Relaxed structures: Y4RuNi3

Biaxial strain was applied to Y4RuNi3 in the (001) plane. Positive strain is tensile. The atoms and the rest of the lattice relaxed, so that the only stress is the imposed one.

Y4RuNi3 (I4/mmm), relaxed in r2SCAN:
{"group": "I4/mmm", "cell": {"a": 4.771, "c": 27.053}, "sites": [["Ni", "4e", 0, 0, 0.0615], ["Ni", "4e", 0, 0, 0.1871], ["Ni", "4e", 0, 0, 0.4386], ["Ru", "4e", 0, 0, 0.3135], ["Y", "4c", 0, 0.5, 0], ["Y", "4d", 0, 0.5, 0.25], ["Y", "8g", 0, 0.5, 0.1246]]}

Y4RuNi3 (I4/mmm), relaxed in PBEsol:
{"group": "I4/mmm", "cell": {"a": 4.721, "c": 26.769}, "sites": [["Ni", "4e", 0, 0, 0.0615], ["Ni", "4e", 0, 0, 0.1869], ["Ni", "4e", 0, 0, 0.4386], ["Ru", "4e", 0, 0, 0.3135], ["Y", "4c", 0, 0.5, 0], ["Y", "4d", 0, 0.5, 0.25], ["Y", "8g", 0, 0.5, 0.1246]]}

Y4RuNi3 (I4/mmm), -1.5% biaxial strain in the (001) plane, relaxed in r2SCAN:
{"group": "I4/mmm", "cell": {"a": 4.699, "c": 27.414}, "sites": [["Ni", "4e", 0, 0, 0.0613], ["Ni", "4e", 0, 0, 0.1869], ["Ni", "4e", 0, 0, 0.4383], ["Ru", "4e", 0, 0, 0.3134], ["Y", "4c", 0, 0.5, 0], ["Y", "4d", 0, 0.5, 0.25], ["Y", "8g", 0, 0.5, 0.1245]]}

Y4RuNi3 (I4/mmm), -1.5% biaxial strain in the (001) plane, relaxed in PBEsol:
{"group": "I4/mmm", "cell": {"a": 4.65, "c": 27.146}, "sites": [["Ni", "4e", 0, 0, 0.0613], ["Ni", "4e", 0, 0, 0.1868], ["Ni", "4e", 0, 0, 0.4384], ["Ru", "4e", 0, 0, 0.3134], ["Y", "4c", 0, 0.5, 0], ["Y", "4d", 0, 0.5, 0.25], ["Y", "8g", 0, 0.5, 0.1246]]}

Y4RuNi3 (I4/mmm), -0.75% biaxial strain in the (001) plane, relaxed in r2SCAN:
{"group": "I4/mmm", "cell": {"a": 4.735, "c": 27.232}, "sites": [["Ni", "4e", 0, 0, 0.0613], ["Ni", "4e", 0, 0, 0.187], ["Ni", "4e", 0, 0, 0.4384], ["Ru", "4e", 0, 0, 0.3135], ["Y", "4c", 0, 0.5, 0], ["Y", "4d", 0, 0.5, 0.25], ["Y", "8g", 0, 0.5, 0.1246]]}

Y4RuNi3 (I4/mmm), -0.75% biaxial strain in the (001) plane, relaxed in PBEsol:
{"group": "I4/mmm", "cell": {"a": 4.685, "c": 26.956}, "sites": [["Ni", "4e", 0, 0, 0.0614], ["Ni", "4e", 0, 0, 0.1869], ["Ni", "4e", 0, 0, 0.4385], ["Ru", "4e", 0, 0, 0.3134], ["Y", "4c", 0, 0.5, 0], ["Y", "4d", 0, 0.5, 0.25], ["Y", "8g", 0, 0.5, 0.1246]]}

Y4RuNi3 (I4/mmm), +0.75% biaxial strain in the (001) plane, relaxed in r2SCAN:
{"group": "I4/mmm", "cell": {"a": 4.807, "c": 26.878}, "sites": [["Ni", "4e", 0, 0, 0.0616], ["Ni", "4e", 0, 0, 0.1871], ["Ni", "4e", 0, 0, 0.4387], ["Ru", "4e", 0, 0, 0.3136], ["Y", "4c", 0, 0.5, 0], ["Y", "4d", 0, 0.5, 0.25], ["Y", "8g", 0, 0.5, 0.1246]]}

Y4RuNi3 (I4/mmm), +0.75% biaxial strain in the (001) plane, relaxed in PBEsol:
{"group": "I4/mmm", "cell": {"a": 4.756, "c": 26.588}, "sites": [["Ni", "4e", 0, 0, 0.0615], ["Ni", "4e", 0, 0, 0.187], ["Ni", "4e", 0, 0, 0.4387], ["Ru", "4e", 0, 0, 0.3135], ["Y", "4c", 0, 0.5, 0], ["Y", "4d", 0, 0.5, 0.25], ["Y", "8g", 0, 0.5, 0.1247]]}

Y4RuNi3 (I4/mmm), +1.5% biaxial strain in the (001) plane, relaxed in r2SCAN:
{"group": "I4/mmm", "cell": {"a": 4.843, "c": 26.715}, "sites": [["Ni", "4e", 0, 0, 0.0616], ["Ni", "4e", 0, 0, 0.1872], ["Ni", "4e", 0, 0, 0.4389], ["Ru", "4e", 0, 0, 0.3136], ["Y", "4c", 0, 0.5, 0], ["Y", "4d", 0, 0.5, 0.25], ["Y", "8g", 0, 0.5, 0.1247]]}

Y4RuNi3 (I4/mmm), +1.5% biaxial strain in the (001) plane, relaxed in PBEsol:
{"group": "I4/mmm", "cell": {"a": 4.791, "c": 26.42}, "sites": [["Ni", "4e", 0, 0, 0.0616], ["Ni", "4e", 0, 0, 0.1871], ["Ni", "4e", 0, 0, 0.4388], ["Ru", "4e", 0, 0, 0.3136], ["Y", "4c", 0, 0.5, 0], ["Y", "4d", 0, 0.5, 0.25], ["Y", "8g", 0, 0.5, 0.1247]]}

Y4RuNi3 (I4/mmm), +1.5% biaxial strain in the (001) plane, other dimensions held, relaxed in r2SCAN:
{"group": "I4/mmm", "cell": {"a": 4.843, "c": 27.051}, "sites": [["Ni", "4e", 0, 0, 0.0615], ["Ni", "4e", 0, 0, 0.1872], ["Ni", "4e", 0, 0, 0.4388], ["Ru", "4e", 0, 0, 0.3136], ["Y", "4c", 0, 0.5, 0], ["Y", "4d", 0, 0.5, 0.25], ["Y", "8g", 0, 0.5, 0.1248]]}

Y4RuNi3 (I4/mmm), +1.5% biaxial strain in the (001) plane, other dimensions held, relaxed in PBEsol:
{"group": "I4/mmm", "cell": {"a": 4.791, "c": 26.769}, "sites": [["Ni", "4e", 0, 0, 0.0615], ["Ni", "4e", 0, 0, 0.1871], ["Ni", "4e", 0, 0, 0.4387], ["Ru", "4e", 0, 0, 0.3135], ["Y", "4c", 0, 0.5, 0], ["Y", "4d", 0, 0.5, 0.25], ["Y", "8g", 0, 0.5, 0.1248]]}
